Orthorhombic AuBiF4 from first principles

The starting structure is that of MgF2 (P4_2/mnm), with Mg replaced by equal parts of Au and Bi in one ordered arrangement.

Structure relaxed by PBE+D3(BJ) in the program GPAW. Also run on that structure: the hybrid HSE06@PBE (GPAW). Relaxed separately: the machine-learned potential PET-MAD-S 1.6+D3(BJ).

Computing times, on virtual CPUs of a shared server
Method | k-points | One run
PBE+D3(BJ) (GPAW) | 6×6×9 | 3 min on 2 CPUs
HSE06@PBE (GPAW) | 4×4×5 | 3.6 min on 4 CPUs
PET-MAD-S 1.6+D3(BJ) | n/a | under 1 s on 1 CPU
One run is the wall time to compute the 6-atom cell from scratch, at fixed geometry with those k-points, plus any analysis of its bands, orbitals and charges, which differs between methods.

A machine-learned potential finds that this structure, once disturbed, distorts and gains at least 121 meV per atom. Spin-orbit coupling is left out of the properties listed below, though the crystal holds Bi.

The crystal is orthorhombic (Cmmm). Its primitive cell in fractional coordinates:
a, b, c = 5.578, 5.578, 3.763 Å; α, β, γ = 90°, 90°, 95.33°
F 0.333 0.667 0
F 0.7985 0.7985 0.5
F 0.667 0.333 0
F 0.2015 0.2015 0.5
Au 0 0 0
Bi 0.5 0.5 0.5

Bi has 6 F at 2.24 to 2.33 Å; Au has 6 F at 2.42 to 2.75 Å.

Property | PBE+D3(BJ) | HSE06@PBE | PET-MAD-S 1.6+D3(BJ)
Band gap (eV) | 0.56 | 1.95 | n/a
Formation energy (eV/atom) | −1.530 | n/a | −1.672
Volume per atom (Å³) | 19.43 | n/a | 18.86
Harmonic-mean electron mass (m_e) | 0.659 | n/a | n/a

In PBE+D3(BJ) the gap is nearly direct; the valence edge is mainly Au d; the conduction edge is mainly Au s and Bi p.

At 0 K, PET-MAD-S 1.6+D3(BJ) finds it unstable, with imaginary vibration at the zone centre (down to 189i cm⁻¹).